Crystal record: AgHg2GaS4 (Pmn21)

This crystal was modelled from AgCd2GaS4 (Pmn21) by replacing Cd by Hg.

We optimised the atoms and lattice with plane-wave PBEsol in GPAW, keeping the symmetry. We then ran the hybrid B3LYP (VASP) and SCAN (VASP) on the result. For comparison we relaxed it with the machine-learned potential PET-OMAD-S.

Computing times, on virtual CPUs of a shared server
Method | k-points | One run
PBEsol (GPAW) | 3×4×4 | 3.3 min on 4 CPUs
SCAN (VASP) | 3×4×4 | not given
B3LYP (VASP) | 2×2×2 | not given
PET-OMAD-S | n/a | under 1 s on 1 CPU
One run is the wall time to compute the 16-atom cell from scratch, at fixed geometry with those k-points, plus any analysis of its bands, orbitals and charges, which differs between methods.

Spin-orbit coupling is left out of the properties listed below, though the crystal holds Hg. The formation energy's elemental references include the S8 molecule.

Band gap (eV): PBEsol gives 0.19, B3LYP gives 1.58, SCAN gives 0.46
Formation energy (eV/atom): PBEsol gives −0.368, PET-OMAD-S gives −0.357
Volume per atom (Å³): PBEsol gives 23.36, PET-OMAD-S gives 23.06
Bulk modulus (GPa): PET-OMAD-S gives 62

The PBEsol gap is so narrow that the bands may be crossed or inverted.

At 0 K, PET-OMAD-S finds no imaginary vibration in a supercell of 64 atoms.

data_AgHg2GaS4
_symmetry_space_group_name_H-M 'Pmn21'
_symmetry_Int_Tables_number 31
_cell_length_a 8.097
_cell_length_b 6.955
_cell_length_c 6.638
_cell_angle_alpha 90
_cell_angle_beta 90
_cell_angle_gamma 90
loop_
_atom_site_label
_atom_site_fract_x
_atom_site_fract_y
_atom_site_fract_z
S1 0 0.6339 0.1155
S2 0 0.3272 0.6448
S3 0.2394 0.1759 0.1011
Ga1 0 0.3232 0.9922
Ag1 0 0.6555 0.4924
Hg1 0.2538 0.1754 0.4843

Ga has 4 S at 2.31 Å; Ag has 4 S at 2.50 to 2.52 Å; Hg has 4 S at 2.54 to 2.56 Å.